Relaxed structures: W2Mo3

Films of W2Mo3 were cut with (001), (100) or (110) faces. Each has the bulk's composition, and bare surfaces. Indices refer to the conventional cell of the ordered crystal (C2/m). On the cubic axes of the simpler crystal in which Mo and W aren't told apart, (001) is of the type {433}, (100) is of the type {211} and (110) is of the type {321}. The in-plane lattice was held at the bulk's, and all atoms relaxed.

The (001) surface of W2Mo3 (C2/m), 8.1 Å film, relaxed in PBEsol (VASP):
15
Lattice="6.8526 0 0 -1.4398 4.2024 0 0 0 20.533" pbc="T T F"
W 3.965 3.706 6.777
Mo 1.455 2.846 7.198
Mo 5.745 1.968 7.657
Mo 3.247 1.112 8.077
W 0.745 0.255 8.535
W 3.613 3.586 9.224
Mo 1.104 2.726 9.699
Mo 5.417 1.856 10.267
Mo 2.878 0.986 10.834
W 0.369 0.127 11.309
W 3.237 3.457 11.998
Mo 0.736 2.6 12.456
Mo 5.09 1.744 12.876
Mo 2.528 0.866 13.335
W 0.018 0.006 13.756

The (110) surface of W2Mo3 (C2/m), 12.6 Å film, relaxed in PBEsol (VASP):
15
Lattice="2.7176 0 0 -0.9018 6.793 0 0 0 24.753" pbc="T T F"
W 0.953 1.265 6.7
Mo 0.049 3.648 7.418
Mo 1.822 6.061 8.134
Mo 1.796 1.705 9.018
W 0.891 4.136 9.844
W -0.019 6.555 10.687
Mo -0.004 2.194 11.549
Mo 1.816 4.614 12.377
Mo 1.82 0.242 13.204
W 0.933 2.673 14.066
W 0.023 5.093 14.909
Mo 0.019 0.73 15.735
Mo 1.81 3.168 16.619
Mo 0.865 5.581 17.335
W 0.862 1.171 18.053
